Computed properties of TaNb2MoAl12 (Pmmm)

The starting structure is that of NbMoAl6 (P4/mmm), with 1/2 of the Mo replaced by Ta in one ordered arrangement.

r2SCAN: meta-GGA DFT (VASP), gave the structure
PBEsol: plane-wave DFT (VASP), relaxed for itself
MACE-MPA-0: machine-learned potential, relaxed for itself
LDA: plane-wave DFT (Quantum ESPRESSO), at the r2SCAN geometry

Computing times, on virtual CPUs of a shared Intel Xeon server
Method | k-points | One run
r2SCAN (VASP) | 9×4×4 | not given
r2SCAN (GPAW) | 9×4×4 | 4.7 min on 8 CPUs
PBEsol (VASP) | 9×4×4 | not given
LDA (Quantum ESPRESSO) | 9×4×4 | not given
revTPSS (VASP) | 9×4×4 | not given
MACE-MPA-0 | n/a | under 1 s on 1 CPU
One run is the wall time to compute the 16-atom cell from scratch, at fixed geometry with those k-points, plus any analysis of its bands, orbitals and charges, which differs between methods.

The density of states is a broadened average over interpolated bands, and can be 20% or more from the value at the Fermi level itself.

data_TaNb2MoAl12
_symmetry_space_group_name_H-M 'Pmmm'
_symmetry_Int_Tables_number 47
_cell_length_a 3.824
_cell_length_b 7.631
_cell_length_c 8.483
_cell_angle_alpha 90
_cell_angle_beta 90
_cell_angle_gamma 90
loop_
_atom_site_label
_atom_site_fract_x
_atom_site_fract_y
_atom_site_fract_z
Al1 0.5 0.2459 0
Al2 0 0 0.5
Al3 0.5 0 0.2494
Al4 0 0.2493 0.2481
Al5 0 0.5 0.5
Al6 0.5 0.5 0.2475
Nb1 0.5 0.2482 0.5
Mo1 0 0 0
Ta1 0 0.5 0

Property | r2SCAN | PBEsol | MACE-MPA-0 | LDA
Formation energy (eV/atom) | −0.420 | −0.366 | −0.386 | n/a
Bulk modulus (GPa) | n/a | n/a | 158 | n/a
Density of states within 0.4 eV of E_F (states/eV per atom) | 0.23 | 0.26 | n/a | 0.27

At 0 K, MACE-MPA-0 finds no imaginary vibration in a supercell of 32 atoms.